Computed properties of La2InAl2Sb (Imm2)

The starting structure is that of PrAlGe (I4_1md), with Pr replaced by La and Ge replaced by equal parts of In and Sb in one ordered arrangement.

How was it computed?
We optimised the atoms and lattice with plane-wave PBEsol in VASP, keeping the symmetry. For comparison we relaxed it with the machine-learned potential PET-OMat-S, r2SCAN (our DFT code) and PBE (our DFT code).

Computing times, on virtual CPUs of a shared Intel Xeon (Granite Rapids) server
Method | k-points | One run
PBEsol (VASP) | 6×6×6 | not given
PBE (our DFT code) | 6×6×6 | 27 s on 1 CPU
r2SCAN (our DFT code) | 6×6×6 | 39 s on 1 CPU
PET-OMat-S | n/a | under 1 s on 1 CPU
One run is the wall time to compute the 6-atom cell from scratch, at fixed geometry with those k-points, plus any analysis of its bands, orbitals and charges, which differs between methods.

A machine-learned potential finds that this structure, once disturbed, distorts and gains at least 11 meV per atom.

Where are the atoms?
The crystal is orthorhombic (Imm2). Its primitive cell in extended XYZ format, in Å:
6
Lattice="0 4.4964 0 4.4604 0 0 -2.2302 2.2482 -7.824" pbc="T T T"
Al 0 4.496 -5.277
Al 2.23 4.496 -1.24
In 2.23 2.248 -0.017
Sb 2.23 4.496 -3.869
La 2.23 2.248 -6.476
La 0 2.248 -2.635

What does the calculation predict?
Property | Method and value
Formation energy (eV/atom) | PBEsol gives −0.578, PET-OMat-S gives −0.549, r2SCAN gives −0.688, PBE gives −0.562
Volume per atom (Å³) | PBEsol gives 26.15, PET-OMat-S gives 27.19, r2SCAN gives 27.17, PBE gives 27.26
Highest TO phonon at Γ (cm⁻¹) | PBEsol gives 351, PET-OMat-S gives 335, r2SCAN gives 334, PBE gives 334

It has no band gap in PBEsol. The hybrid HSE06 in our DFT code has no result, as its electronic state failed the program's own checks.

What is known of its stability?
At 0 K, PBEsol finds it unstable, with imaginary vibration at the zone centre (down to 42i cm⁻¹).